Monoclinic Hf10NiPd from first principles

This crystal was modelled from Nb5Pd (Cmmm) by replacing Nb by Hf, then replacing 50% of the Pd by Ni in an ordered pattern.

How was it computed?
VASP relaxed the cell in r2SCAN, with PBE PAW potentials (Ni, Pd, Hf_pv), a 450 eV cutoff, Gaussian smearing of 0.1 eV. A copy was also relaxed with PBEsol (VASP) and the machine-learned potential SevenNet-0.

Computing times, on virtual CPUs of a shared Intel Xeon server
Method | k-points | One run
r2SCAN (VASP) | 6×6×4 | not given
r2SCAN (GPAW) | 6×6×4 | 9.8 min on 8 CPUs
PBEsol (VASP) | 6×6×4 | not given
MVS (VASP) | 6×6×4 | not given
SevenNet-0 | n/a | under 1 s on 1 CPU
One run is the wall time to compute the 12-atom cell from scratch, at fixed geometry with those k-points, plus any analysis of its bands, orbitals and charges, which differs between methods.

A machine-learned potential finds that this structure, once disturbed, distorts and gains at least 10 meV per atom. The properties listed below are for a state with no moment on Ni. The density of states is a broadened average over interpolated bands, and can be 20% or more from the value at the Fermi level itself. The k-mesh alone can make changes of about 3% in the density of states, so its trend here is hardly resolved.

Where are the atoms?
The crystal is monoclinic (C2/m). Its primitive cell in fractional coordinates:
a, b, c = 5.894, 5.894, 8.009 Å; α, β, γ = 104.61°, 75.39°, 112.41°
Hf 0 0 0
Hf 0.5 0.5 0
Hf 0.1923 0.8334 0.2821
Hf 0.6666 0.3077 0.2821
Hf 0.3334 0.6923 0.7179
Hf 0.8077 0.1666 0.7179
Hf 0.3394 0.1606 0.6287
Hf 0.8456 0.6544 0.6308
Hf 0.6606 0.8394 0.3713
Hf 0.1544 0.3456 0.3692
Ni 0.5 0 0
Pd 0 0.5 0

What does the calculation predict?
Property | Method and value
Formation energy (eV/atom) | r2SCAN gives −0.097, PBEsol gives −0.115, SevenNet-0 gives −0.180
Volume per atom (Å³) | r2SCAN gives 20.43, PBEsol gives 19.76, SevenNet-0 gives 20.69
Bulk modulus (GPa) | SevenNet-0 gives 111
Density of states within 0.4 eV of E_F (states/eV per atom) | r2SCAN gives 1.07, PBEsol gives 1.15

It has no band gap in r2SCAN, and the states at the Fermi level are mainly Hf d.

What is known of its stability?
At 0 K, SevenNet-0 finds it unstable, with imaginary vibration at the zone centre (down to 53i cm⁻¹).